Relaxed structures: YAl2

In YAl2, every Al atom was replaced by Ir or Pt. Each began in the structure of YAl2, and the atoms and the lattice relaxed within its symmetry.

YAl2 (Fd-3m), relaxed in WC (GPAW):
{"group": "Fd-3m", "origin": 2, "cell": {"a": 7.812}, "sites": [["Al", "16c", 0, 0, 0], ["Y", "8b", 0.125, 0.125, 0.625]]}

YIr2 (Fd-3m), relaxed in WC (GPAW):
{"group": "Fd-3m", "origin": 2, "cell": {"a": 7.504}, "sites": [["Ir", "16c", 0, 0, 0], ["Y", "8b", 0.125, 0.125, 0.625]]}

YPt2 (Fd-3m), relaxed in WC (GPAW):
{"group": "Fd-3m", "origin": 2, "cell": {"a": 7.612}, "sites": [["Pt", "16c", 0, 0, 0], ["Y", "8b", 0.125, 0.125, 0.625]]}

YIr2 (Fd-3m), held on the lattice of YAl2, relaxed in PBEsol (our DFT code):
{"group": "Fd-3m", "origin": 2, "cell": {"a": 7.807}, "sites": [["Ir", "16c", 0, 0, 0], ["Y", "8b", 0.125, 0.125, 0.625]]}

YIr2 (Fd-3m), held on the lattice of YAl2, relaxed in WC (GPAW):
{"group": "Fd-3m", "origin": 2, "cell": {"a": 7.812}, "sites": [["Ir", "16c", 0, 0, 0], ["Y", "8b", 0.125, 0.125, 0.625]]}

YIr2 (Fd-3m), held on the lattice of YAl2, relaxed in PBE (SIESTA):
{"group": "Fd-3m", "origin": 2, "cell": {"a": 7.868}, "sites": [["Ir", "16c", 0, 0, 0], ["Y", "8b", 0.125, 0.125, 0.625]]}
